Relaxed structures: IrRhZn4Si2

The outermost plane of Ir on both faces of a (11-20) film of IrRhZn4Si2 was replaced by Co, Ru or Pt. The film has 32 atoms in its cell. They relaxed, at the in-plane lattice that an earlier step gave it.

A (11-20) film of IrRhZn4Si2, about 8 Å thick, relaxed in PBEsol:
32
Lattice="8.1824 0 0 0 6.9799 0 0 0 19.0447" pbc="T T F"
Si 4.091 6.03 6.446
Zn 1.524 1.164 6.463
Zn 6.659 1.164 6.463
Zn 2.562 3.475 6.482
Zn 5.621 3.475 6.482
Si 0 5.561 6.468
Ir 4.091 1.325 6.67
Rh 0 3.292 6.683
Rh 0 0.107 8.314
Ir 4.091 4.594 8.355
Zn 1.428 4.669 8.509
Zn 6.754 4.669 8.509
Zn 2.633 6.971 8.514
Zn 5.55 6.971 8.514
Si 4.091 2.268 8.707
Si 0 2.43 8.745
Si 4.091 5.758 10.338
Si 0 5.92 10.3
Zn 1.428 1.179 10.536
Zn 6.754 1.179 10.536
Zn 2.633 3.481 10.531
Zn 5.55 3.481 10.531
Ir 4.091 1.104 10.69
Rh 0 3.596 10.731
Ir 4.091 4.815 12.374
Rh 0 6.782 12.361
Si 0 2.071 12.577
Si 4.091 2.54 12.599
Zn 1.524 4.654 12.582
Zn 6.659 4.654 12.582
Zn 2.562 6.965 12.562
Zn 5.621 6.965 12.562

A (11-20) film of IrRhZn4Si2, about 8 Å thick, with Co for the outermost Ir, relaxed in PBEsol:
32
Lattice="8.1824 0 0 0 6.9799 0 0 0 19.1553" pbc="T T F"
Zn 1.613 1.109 6.542
Zn 6.57 1.109 6.542
Si 0 5.524 6.51
Zn 2.575 3.4 6.61
Zn 5.607 3.4 6.61
Si 4.091 6.207 6.581
Rh 0 3.236 6.744
Co 4.091 1.364 6.808
Rh 0 0.106 8.349
Ir 4.091 4.613 8.369
Zn 1.424 4.693 8.541
Zn 6.758 4.693 8.541
Zn 2.657 0.038 8.612
Zn 5.525 0.038 8.612
Si 4.091 2.247 8.745
Si 0 2.428 8.819
Si 0 5.917 10.337
Si 4.091 5.737 10.41
Zn 2.657 3.528 10.544
Zn 5.525 3.528 10.544
Zn 1.424 1.203 10.614
Zn 6.758 1.203 10.614
Ir 4.091 1.123 10.786
Rh 0 3.596 10.807
Co 4.091 4.854 12.347
Rh 0 6.726 12.412
Zn 2.575 6.89 12.545
Zn 5.607 6.89 12.545
Si 0 2.034 12.645
Si 4.091 2.717 12.574
Zn 1.613 4.599 12.613
Zn 6.57 4.599 12.613

A (11-20) film of IrRhZn4Si2, about 8 Å thick, with Ru for the outermost Ir, relaxed in PBEsol:
32
Lattice="8.1824 0 0 0 6.9799 0 0 0 19.1553" pbc="T T F"
Zn 1.525 1.144 6.545
Zn 6.657 1.144 6.545
Si 0 5.599 6.53
Zn 2.543 3.476 6.563
Zn 5.64 3.476 6.563
Si 4.091 6.061 6.576
Ru 4.091 1.346 6.663
Rh 0 3.317 6.712
Rh 0 0.097 8.41
Ir 4.091 4.552 8.412
Zn 2.649 0.001 8.577
Zn 5.533 0.001 8.577
Zn 1.423 4.682 8.576
Zn 6.759 4.682 8.576
Si 4.091 2.204 8.732
Si 0 2.425 8.764
Si 4.091 5.694 10.424
Si 0 5.915 10.392
Zn 1.423 1.192 10.579
Zn 6.759 1.192 10.579
Zn 2.649 3.491 10.578
Zn 5.533 3.491 10.578
Ir 4.091 1.062 10.744
Rh 0 3.587 10.746
Rh 0 6.807 12.443
Ru 4.091 4.836 12.492
Si 0 2.109 12.625
Si 4.091 2.571 12.58
Zn 1.525 4.634 12.61
Zn 6.657 4.634 12.61
Zn 2.543 6.966 12.592
Zn 5.64 6.966 12.592

A (11-20) film of IrRhZn4Si2, about 8 Å thick, with Pt for the outermost Ir, relaxed in PBEsol:
32
Lattice="8.1824 0 0 0 6.9799 0 0 0 19.1553" pbc="T T F"
Zn 1.495 1.204 6.526
Zn 6.687 1.204 6.526
Si 0 5.577 6.537
Si 4.091 5.925 6.477
Zn 2.574 3.496 6.553
Zn 5.608 3.496 6.553
Pt 4.091 1.26 6.669
Rh 0 3.324 6.732
Rh 0 0.087 8.376
Ir 4.091 4.644 8.464
Zn 1.428 4.656 8.59
Zn 6.754 4.656 8.59
Zn 2.624 6.952 8.559
Zn 5.558 6.952 8.559
Si 4.091 2.311 8.703
Si 0 2.421 8.78
Si 0 5.911 10.375
Si 4.091 5.801 10.453
Zn 1.428 1.166 10.565
Zn 6.754 1.166 10.565
Zn 2.624 3.462 10.596
Zn 5.558 3.462 10.596
Ir 4.091 1.154 10.691
Rh 0 3.576 10.779
Rh 0 6.814 12.423
Pt 4.091 4.75 12.486
Zn 2.574 0.006 12.603
Zn 5.608 0.006 12.603
Si 0 2.087 12.618
Zn 1.495 4.694 12.63
Zn 6.687 4.694 12.63
Si 4.091 2.436 12.678
